Relaxed structures: HfTaC2

In HfTaC2, every Hf atom was replaced by V, Zr or Nb. Each began in the structure of HfTaC2, and the atoms and the lattice relaxed within its symmetry.

HfTaC2 (R-3m), relaxed in r2SCAN-L (VASP):
{"group": "R-3m", "cell": {"a": 3.212, "c": 15.8}, "sites": [["C", "6c", 0, 0, 0.2471], ["Hf", "3a", 0, 0, 0], ["Ta", "3b", 0, 0, 0.5]]}

HfTaC2 (R-3m), relaxed in r2SCAN+SOC (our DFT code):
{"group": "R-3m", "cell": {"a": 3.206, "c": 15.774}, "sites": [["C", "6c", 0, 0, 0.2468], ["Hf", "3a", 0, 0, 0], ["Ta", "3b", 0, 0, 0.5]]}

HfTaC2 (R-3m), relaxed in HSE06 (our DFT code):
{"group": "R-3m", "cell": {"a": 3.203, "c": 15.758}, "sites": [["C", "6c", 0, 0, 0.2466], ["Hf", "3a", 0, 0, 0], ["Ta", "3b", 0, 0, 0.5]]}

VTaC2 (R-3m), relaxed in r2SCAN-L (VASP):
{"group": "R-3m", "cell": {"a": 3.077, "c": 14.88}, "sites": [["C", "6c", 0, 0, 0.2539], ["Ta", "3b", 0, 0, 0.5], ["V", "3a", 0, 0, 0]]}

VTaC2 (R-3m), relaxed in r2SCAN+SOC (our DFT code):
{"group": "R-3m", "cell": {"a": 3.066, "c": 14.836}, "sites": [["C", "6c", 0, 0, 0.2538], ["Ta", "3b", 0, 0, 0.5], ["V", "3a", 0, 0, 0]]}

VTaC2 (R-3m), relaxed in HSE06 (our DFT code):
{"group": "R-3m", "cell": {"a": 3.049, "c": 14.754}, "sites": [["C", "6c", 0, 0, 0.2545], ["Ta", "3b", 0, 0, 0.5], ["V", "3a", 0, 0, 0]]}

VTaC2 (R-3m), relaxed in rev-vdW-DF2 (CP2K):
{"group": "R-3m", "cell": {"a": 3.067, "c": 14.816}, "sites": [["C", "6c", 0, 0, 0.2536], ["Ta", "3b", 0, 0, 0.5], ["V", "3a", 0, 0, 0]]}

ZrTaC2 (R-3m), relaxed in r2SCAN-L (VASP):
{"group": "R-3m", "cell": {"a": 3.235, "c": 15.934}, "sites": [["C", "6c", 0, 0, 0.2453], ["Ta", "3b", 0, 0, 0.5], ["Zr", "3a", 0, 0, 0]]}

ZrTaC2 (R-3m), relaxed in HSE06 (our DFT code):
{"group": "R-3m", "cell": {"a": 3.218, "c": 15.852}, "sites": [["C", "6c", 0, 0, 0.2454], ["Ta", "3b", 0, 0, 0.5], ["Zr", "3a", 0, 0, 0]]}

ZrTaC2 (R-3m), relaxed in rev-vdW-DF2 (CP2K):
{"group": "R-3m", "cell": {"a": 3.228, "c": 15.913}, "sites": [["C", "6c", 0, 0, 0.2448], ["Ta", "3b", 0, 0, 0.5], ["Zr", "3a", 0, 0, 0]]}

NbTaC2 (R-3m), relaxed in r2SCAN-L (VASP):
{"group": "R-3m", "cell": {"a": 3.168, "c": 15.54}, "sites": [["C", "6c", 0, 0, 0.2485], ["Nb", "3a", 0, 0, 0], ["Ta", "3b", 0, 0, 0.5]]}

NbTaC2 (R-3m), relaxed in r2SCAN+SOC (our DFT code):
{"group": "R-3m", "cell": {"a": 3.16, "c": 15.508}, "sites": [["C", "6c", 0, 0, 0.2484], ["Nb", "3a", 0, 0, 0], ["Ta", "3b", 0, 0, 0.5]]}

NbTaC2 (R-3m), relaxed in HSE06 (our DFT code):
{"group": "R-3m", "cell": {"a": 3.147, "c": 15.428}, "sites": [["C", "6c", 0, 0, 0.2488], ["Nb", "3a", 0, 0, 0], ["Ta", "3b", 0, 0, 0.5]]}

NbTaC2 (R-3m), relaxed in rev-vdW-DF2 (CP2K):
{"group": "R-3m", "cell": {"a": 3.161, "c": 15.514}, "sites": [["C", "6c", 0, 0, 0.2478], ["Nb", "3a", 0, 0, 0], ["Ta", "3b", 0, 0, 0.5]]}

VTaC2 (R-3m), held on the lattice of HfTaC2, relaxed in r2SCAN (our DFT code):
{"group": "R-3m", "cell": {"a": 3.208, "c": 15.783}, "sites": [["C", "6c", 0, 0, 0.2513], ["Ta", "3b", 0, 0, 0.5], ["V", "3a", 0, 0, 0]]}

VTaC2 (R-3m), held on the lattice of HfTaC2, relaxed in PBEsol (our DFT code):
{"group": "R-3m", "cell": {"a": 3.189, "c": 15.689}, "sites": [["C", "6c", 0, 0, 0.2521], ["Ta", "3b", 0, 0, 0.5], ["V", "3a", 0, 0, 0]]}

VTaC2 (R-3m), held on the lattice of HfTaC2, relaxed in LDA (GPAW):
{"group": "R-3m", "cell": {"a": 3.169, "c": 15.595}, "sites": [["C", "6c", 0, 0, 0.2521], ["Ta", "3b", 0, 0, 0.5], ["V", "3a", 0, 0, 0]]}

VTaC2 (R-3m), held on the lattice of HfTaC2, relaxed in r2SCAN-L (VASP):
{"group": "R-3m", "cell": {"a": 3.212, "c": 15.8}, "sites": [["C", "6c", 0, 0, 0.2515], ["Ta", "3b", 0, 0, 0.5], ["V", "3a", 0, 0, 0]]}

VTaC2 (R-3m), held on the lattice of HfTaC2, relaxed in r2SCAN+SOC (our DFT code):
{"group": "R-3m", "cell": {"a": 3.206, "c": 15.774}, "sites": [["C", "6c", 0, 0, 0.2513], ["Ta", "3b", 0, 0, 0.5], ["V", "3a", 0, 0, 0]]}

VTaC2 (R-3m), held on the lattice of HfTaC2, relaxed in HSE06 (our DFT code):
{"group": "R-3m", "cell": {"a": 3.203, "c": 15.758}, "sites": [["C", "6c", 0, 0, 0.252], ["Ta", "3b", 0, 0, 0.5], ["V", "3a", 0, 0, 0]]}

VTaC2 (R-3m), held on the lattice of HfTaC2, relaxed in rev-vdW-DF2 (CP2K):
{"group": "R-3m", "cell": {"a": 3.201, "c": 15.748}, "sites": [["C", "6c", 0, 0, 0.2514], ["Ta", "3b", 0, 0, 0.5], ["V", "3a", 0, 0, 0]]}
